LaZnGa2 (P4/mmm)

This crystal was built from YZnGa2 (P4/mmm) by replacing Y by La.

Our DFT code relaxed the cell in r2SCAN, with our DFT code's soft PAW datasets, plane waves to 500 eV, Gaussian smearing of 0.1 eV. A copy was also relaxed with the hybrid HSE06 (our DFT code).

Computing times, on virtual CPUs of a shared Intel Xeon server
Method | k-points | One run
r2SCAN (our DFT code) | 9×9×9 | 61 s on 1 CPU
r2SCAN (VASP) | 9×9×9 | not given
r2SCAN+SOC (our DFT code) | 9×9×9 | 10 min on 4 CPUs
mBEEF (VASP) | 9×9×9 | not given
HSE06 (our DFT code) | 7×7×7 | 87 s on 2 CPUs
One run is the wall time to compute the 4-atom cell from scratch, at fixed geometry with those k-points, plus any analysis of its bands, orbitals and charges, which differs between methods.

A machine-learned potential finds that this structure, once disturbed, distorts and gains at least 85 meV per atom. The plasma energy is the unscreened one, from the bands' slopes on the Fermi surface, which was sampled on a fine grid of its own, and not on the k-mesh. It is not the plasmon's energy, which is shifted by transitions between bands. Among metals that have been measured, Drude fits to optical data mostly come within 10% of such values for simple and noble metals. They are up to about 40% lower for transition metals and their compounds, and lower still for strongly correlated ones. The mean over directions is a root mean square. The product ρλ of resistivity and mean free path follows from the Fermi surface alone, which was sampled on a fine grid of its own, and not on the k-mesh. It assumes one mean free path λ for all electrons, and gives neither ρ nor λ by itself. The smaller it is, the less resistivity a thin film's or wire's surfaces add. As a guide to real films it is rough: among metals that have been measured, fits to resistivity against thickness match it for some, and are larger for most, at times tenfold. The mean over directions is a harmonic one. HSE06 tends to make a metal's bands too wide and its moments too large, so a GGA is often nearer to measurement.

data_LaZnGa2
_symmetry_space_group_name_H-M 'P4/mmm'
_symmetry_Int_Tables_number 123
_cell_length_a 4.451
_cell_length_b 4.451
_cell_length_c 4.415
_cell_angle_alpha 90
_cell_angle_beta 90
_cell_angle_gamma 90
loop_
_atom_site_label
_atom_site_fract_x
_atom_site_fract_y
_atom_site_fract_z
Zn1 0.5 0.5 0
Ga1 0 0.5 0.5
La1 0 0 0

Property | r2SCAN | HSE06
Formation energy (eV/atom) | −0.361 | −0.415
Volume per atom (Å³) | 21.87 | 22.10
Drude plasma energy (mean over directions), in eV | 4.84 | n/a
Resistivity times mean free path, ρλ (mean over directions), in 10⁻¹⁶ Ω m² | 15.5 | n/a

It has no band gap in r2SCAN, and the states at the Fermi level are mainly Ga p and La d. It has none in HSE06 either.

At 0 K, PBEsol in our DFT code finds no imaginary vibration at the zone centre, though the machine-learned potential SevenNet-0 finds it unstable, with imaginary vibration at the zone centre (down to 64i cm⁻¹).